Relaxed structures: NaNbS2

Biaxial strain was applied to NaNbS2 in the (10-10) plane. Positive strain is tensile. The atoms and the rest of the lattice relaxed, so that the only stress is the imposed one.

NaNbS2 (P63/mmc), relaxed in PBE (VASP):
{"group": "P6_3/mmc", "cell": {"a": 3.419, "c": 14.263}, "sites": [["Na", "2a", 0, 0, 0], ["Nb", "2b", 0, 0, 0.25], ["S", "4f", "1/3", "2/3", 0.1411]]}

NaNbS2 (P63/mmc), relaxed in revPBE (GPAW):
{"group": "P6_3/mmc", "cell": {"a": 3.441, "c": 14.393}, "sites": [["Na", "2a", 0, 0, 0], ["Nb", "2b", 0, 0, 0.25], ["S", "4f", "1/3", "2/3", 0.142]]}

NaNbS2 (P63/mmc), relaxed in PBEsol (SIESTA):
{"group": "P6_3/mmc", "cell": {"a": 3.385, "c": 14.191}, "sites": [["Na", "2a", 0, 0, 0], ["Nb", "2b", 0, 0, 0.25], ["S", "4f", "1/3", "2/3", 0.1408]]}

NaNbS2 (P63/mmc), -3% biaxial strain in the (10-10) plane, relaxed in PBE (VASP):
{"group": "Cmcm", "cell": {"a": 3.317, "b": 6.026, "c": 13.835}, "sites": [["Na", "4a", 0, 0, 0], ["Nb", "4c", 0, 0.0044, 0.25], ["S", "8f", 0, 0.326, 0.6386]]}

NaNbS2 (P63/mmc), -3% biaxial strain in the (10-10) plane, relaxed in PBEsol (SIESTA):
{"group": "Cmcm", "cell": {"a": 3.284, "b": 5.969, "c": 13.765}, "sites": [["Na", "4a", 0, 0, 0], ["Nb", "4c", 0, 0.0048, 0.25], ["S", "8f", 0, 0.3253, 0.6382]]}

NaNbS2 (P63/mmc), -1.5% biaxial strain in the (10-10) plane, relaxed in PBE (VASP):
{"group": "Cmcm", "cell": {"a": 3.368, "b": 5.971, "c": 14.049}, "sites": [["Na", "4a", 0, 0, 0], ["Nb", "4c", 0, 0.0021, 0.25], ["S", "8f", 0, 0.3298, 0.6398]]}

NaNbS2 (P63/mmc), -1.5% biaxial strain in the (10-10) plane, relaxed in PBEsol (SIESTA):
{"group": "Cmcm", "cell": {"a": 3.334, "b": 5.913, "c": 13.978}, "sites": [["Na", "4a", 0, 0, 0], ["Nb", "4c", 0, 0.0024, 0.25], ["S", "8f", 0, 0.3293, 0.6394]]}

NaNbS2 (P63/mmc), +1.5% biaxial strain in the (10-10) plane, relaxed in PBE (VASP):
{"group": "Cmcm", "cell": {"a": 3.47, "b": 5.878, "c": 14.477}, "sites": [["Na", "4a", 0, 0, 0], ["Nb", "4c", 0, 0.0017, 0.75], ["S", "8f", 0, 0.3364, 0.6425]]}

NaNbS2 (P63/mmc), +3% biaxial strain in the (10-10) plane, relaxed in PBE (VASP):
{"group": "Cmcm", "cell": {"a": 3.522, "b": 5.837, "c": 14.691}, "sites": [["Na", "4a", 0, 0, 0], ["Nb", "4c", 0, 0.0028, 0.75], ["S", "8f", 0, 0.3388, 0.6438]]}

NaNbS2 (P63/mmc), +3% biaxial strain in the (10-10) plane, relaxed in revPBE (GPAW):
{"group": "Cmcm", "cell": {"a": 3.544, "b": 5.878, "c": 14.824}, "sites": [["Na", "4a", 0, 0, 0], ["Nb", "4c", 0, 0.0029, 0.75], ["S", "8f", 0, 0.3387, 0.6447]]}

NaNbS2 (P63/mmc), +3% biaxial strain in the (10-10) plane, relaxed in r2SCAN (GPAW):
{"group": "Cmcm", "cell": {"a": 3.517, "b": 5.83, "c": 14.584}, "sites": [["Na", "4a", 0, 0, 0], ["Nb", "4c", 0, 0.0031, 0.75], ["S", "8f", 0, 0.3389, 0.6431]]}

NaNbS2 (P63/mmc), +3% biaxial strain in the (10-10) plane, relaxed in PBEsol (SIESTA):
{"group": "Cmcm", "cell": {"a": 3.487, "b": 5.778, "c": 14.617}, "sites": [["Na", "4a", 0, 0, 0], ["Nb", "4c", 0, 0.0041, 0.75], ["S", "8f", 0, 0.3404, 0.6436]]}

NaNbS2 (P63/mmc), +3% biaxial strain in the (10-10) plane, other dimensions held, relaxed in PBE (VASP):
{"group": "Cmcm", "cell": {"a": 3.522, "b": 5.922, "c": 14.691}, "sites": [["Na", "4a", 0, 0, 0], ["Nb", "4c", 0, 0.0017, 0.75], ["S", "8f", 0, 0.3367, 0.6442]]}

NaNbS2 (P63/mmc), +3% biaxial strain in the (10-10) plane, other dimensions held, relaxed in PBEsol (SIESTA):
{"group": "Cmcm", "cell": {"a": 3.487, "b": 5.863, "c": 14.617}, "sites": [["Na", "4a", 0, 0, 0], ["Nb", "4c", 0, 0.0023, 0.75], ["S", "8f", 0, 0.3376, 0.644]]}
